Relaxed structures: Bi2Se2ICl

In Bi2Se2ICl, every Se atom was replaced by S or Te. Each began in the structure of Bi2Se2ICl, and the atoms and the lattice relaxed within its symmetry.

Bi2Se2ICl (P3m1), relaxed in HSE06+D3 (VASP):
{"group": "P3m1", "cell": {"a": 4.16, "c": 26.341}, "sites": [["Bi", "1b", "1/3", "2/3", 0.0168], ["Bi", "1b", "1/3", "2/3", 0.4873], ["Bi", "1c", "2/3", "1/3", 0.2524], ["Bi", "1c", "2/3", "1/3", 0.7515], ["Cl", "1a", 0, 0, 0.0801], ["Cl", "1a", 0, 0, 0.3157], ["I", "1a", 0, 0, 0.5692], ["I", "1a", 0, 0, 0.8334], ["Se", "1b", "1/3", "2/3", 0.195], ["Se", "1b", "1/3", "2/3", 0.6945], ["Se", "1c", "2/3", "1/3", 0.4304], ["Se", "1c", "2/3", "1/3", 0.9593]]}

Bi2Se2ICl (P3m1), relaxed in rev-vdW-DF2 (VASP):
{"group": "P3m1", "cell": {"a": 4.173, "c": 25.57}, "sites": [["Bi", "1b", "1/3", "2/3", 0.0173], ["Bi", "1b", "1/3", "2/3", 0.4866], ["Bi", "1c", "2/3", "1/3", 0.2523], ["Bi", "1c", "2/3", "1/3", 0.7515], ["Cl", "1a", 0, 0, 0.0839], ["Cl", "1a", 0, 0, 0.319], ["I", "1a", 0, 0, 0.5725], ["I", "1a", 0, 0, 0.8373], ["Se", "1b", "1/3", "2/3", 0.1916], ["Se", "1b", "1/3", "2/3", 0.6909], ["Se", "1c", "2/3", "1/3", 0.4263], ["Se", "1c", "2/3", "1/3", 0.9563]]}

Bi2Se2ICl (P3m1), relaxed in r2SCAN+D3(BJ) (VASP):
{"group": "P3m1", "cell": {"a": 4.163, "c": 25.748}, "sites": [["Bi", "1b", "1/3", "2/3", 0.0183], ["Bi", "1b", "1/3", "2/3", 0.4855], ["Bi", "1c", "2/3", "1/3", 0.2523], ["Bi", "1c", "2/3", "1/3", 0.7514], ["Cl", "1a", 0, 0, 0.0836], ["Cl", "1a", 0, 0, 0.3177], ["I", "1a", 0, 0, 0.5701], ["I", "1a", 0, 0, 0.8359], ["Se", "1b", "1/3", "2/3", 0.1931], ["Se", "1b", "1/3", "2/3", 0.6924], ["Se", "1c", "2/3", "1/3", 0.4267], ["Se", "1c", "2/3", "1/3", 0.9588]]}

Bi2S2ICl (P3m1), relaxed in rev-vdW-DF2 (VASP):
{"group": "P3m1", "cell": {"a": 4.097, "c": 25.006}, "sites": [["Bi", "1b", "1/3", "2/3", 0.0156], ["Bi", "1b", "1/3", "2/3", 0.4835], ["Bi", "1c", "2/3", "1/3", 0.25], ["Bi", "1c", "2/3", "1/3", 0.7491], ["Cl", "1a", 0, 0, 0.0847], ["Cl", "1a", 0, 0, 0.3192], ["I", "1a", 0, 0, 0.5719], ["I", "1a", 0, 0, 0.8375], ["S", "1b", "1/3", "2/3", 0.1939], ["S", "1b", "1/3", "2/3", 0.6932], ["S", "1c", "2/3", "1/3", 0.4279], ["S", "1c", "2/3", "1/3", 0.9592]]}

Bi2S2ICl (P3m1), relaxed in r2SCAN+D3(BJ) (VASP):
{"group": "P3m1", "cell": {"a": 4.089, "c": 25.165}, "sites": [["Bi", "1b", "1/3", "2/3", 0.0163], ["Bi", "1b", "1/3", "2/3", 0.4827], ["Bi", "1c", "2/3", "1/3", 0.25], ["Bi", "1c", "2/3", "1/3", 0.7489], ["Cl", "1a", 0, 0, 0.0843], ["Cl", "1a", 0, 0, 0.318], ["I", "1a", 0, 0, 0.5699], ["I", "1a", 0, 0, 0.8362], ["S", "1b", "1/3", "2/3", 0.1952], ["S", "1b", "1/3", "2/3", 0.6945], ["S", "1c", "2/3", "1/3", 0.4284], ["S", "1c", "2/3", "1/3", 0.9614]]}

Bi2Te2ICl (P3m1), relaxed in HSE06+D3 (VASP):
{"group": "P3m1", "cell": {"a": 4.307, "c": 27.153}, "sites": [["Bi", "1b", "1/3", "2/3", 0.0194], ["Bi", "1b", "1/3", "2/3", 0.4914], ["Bi", "1c", "2/3", "1/3", 0.2556], ["Bi", "1c", "2/3", "1/3", 0.7549], ["Cl", "1a", 0, 0, 0.0785], ["Cl", "1a", 0, 0, 0.3148], ["I", "1a", 0, 0, 0.569], ["I", "1a", 0, 0, 0.8325], ["Te", "1b", "1/3", "2/3", 0.1927], ["Te", "1b", "1/3", "2/3", 0.6919], ["Te", "1c", "2/3", "1/3", 0.4286], ["Te", "1c", "2/3", "1/3", 0.9563]]}

Bi2Te2ICl (P3m1), relaxed in rev-vdW-DF2 (VASP):
{"group": "P3m1", "cell": {"a": 4.321, "c": 26.413}, "sites": [["Bi", "1b", "1/3", "2/3", 0.0205], ["Bi", "1b", "1/3", "2/3", 0.4899], ["Bi", "1c", "2/3", "1/3", 0.2555], ["Bi", "1c", "2/3", "1/3", 0.7548], ["Cl", "1a", 0, 0, 0.0828], ["Cl", "1a", 0, 0, 0.318], ["I", "1a", 0, 0, 0.5714], ["I", "1a", 0, 0, 0.8362], ["Te", "1b", "1/3", "2/3", 0.1896], ["Te", "1b", "1/3", "2/3", 0.6886], ["Te", "1c", "2/3", "1/3", 0.424], ["Te", "1c", "2/3", "1/3", 0.9543]]}

Bi2Te2ICl (P3m1), relaxed in r2SCAN+D3(BJ) (VASP):
{"group": "P3m1", "cell": {"a": 4.314, "c": 26.638}, "sites": [["Bi", "1b", "1/3", "2/3", 0.0214], ["Bi", "1b", "1/3", "2/3", 0.489], ["Bi", "1c", "2/3", "1/3", 0.2555], ["Bi", "1c", "2/3", "1/3", 0.7549], ["Cl", "1a", 0, 0, 0.0822], ["Cl", "1a", 0, 0, 0.3163], ["I", "1a", 0, 0, 0.5691], ["I", "1a", 0, 0, 0.8348], ["Te", "1b", "1/3", "2/3", 0.1909], ["Te", "1b", "1/3", "2/3", 0.6902], ["Te", "1c", "2/3", "1/3", 0.4246], ["Te", "1c", "2/3", "1/3", 0.9567]]}

Bi2S2ICl (P3m1), held on the lattice of Bi2Se2ICl, relaxed in HSE06+D3 (VASP):
{"group": "P3m1", "cell": {"a": 4.161, "c": 26.337}, "sites": [["Bi", "1b", "1/3", "2/3", 0.016], ["Bi", "1b", "1/3", "2/3", 0.4834], ["Bi", "1c", "2/3", "1/3", 0.2502], ["Bi", "1c", "2/3", "1/3", 0.7489], ["Cl", "1a", 0, 0, 0.0793], ["Cl", "1a", 0, 0, 0.3135], ["I", "1a", 0, 0, 0.5652], ["I", "1a", 0, 0, 0.8308], ["S", "1b", "1/3", "2/3", 0.1998], ["S", "1b", "1/3", "2/3", 0.6992], ["S", "1c", "2/3", "1/3", 0.4338], ["S", "1c", "2/3", "1/3", 0.9655]]}

Bi2S2ICl (P3m1), held on the lattice of Bi2Se2ICl, relaxed in rev-vdW-DF2 (VASP):
{"group": "P3m1", "cell": {"a": 4.173, "c": 25.569}, "sites": [["Bi", "1b", "1/3", "2/3", 0.0146], ["Bi", "1b", "1/3", "2/3", 0.4842], ["Bi", "1c", "2/3", "1/3", 0.2507], ["Bi", "1c", "2/3", "1/3", 0.7487], ["Cl", "1a", 0, 0, 0.0812], ["Cl", "1a", 0, 0, 0.3172], ["I", "1a", 0, 0, 0.5699], ["I", "1a", 0, 0, 0.8343], ["S", "1b", "1/3", "2/3", 0.1971], ["S", "1b", "1/3", "2/3", 0.6956], ["S", "1c", "2/3", "1/3", 0.4313], ["S", "1c", "2/3", "1/3", 0.9609]]}

Bi2S2ICl (P3m1), held on the lattice of Bi2Se2ICl, relaxed in r2SCAN+D3(BJ) (VASP):
{"group": "P3m1", "cell": {"a": 4.163, "c": 25.747}, "sites": [["Bi", "1b", "1/3", "2/3", 0.0158], ["Bi", "1b", "1/3", "2/3", 0.4831], ["Bi", "1c", "2/3", "1/3", 0.2502], ["Bi", "1c", "2/3", "1/3", 0.7487], ["Cl", "1a", 0, 0, 0.0812], ["Cl", "1a", 0, 0, 0.3156], ["I", "1a", 0, 0, 0.5676], ["I", "1a", 0, 0, 0.8332], ["S", "1b", "1/3", "2/3", 0.198], ["S", "1b", "1/3", "2/3", 0.697], ["S", "1c", "2/3", "1/3", 0.4315], ["S", "1c", "2/3", "1/3", 0.9635]]}
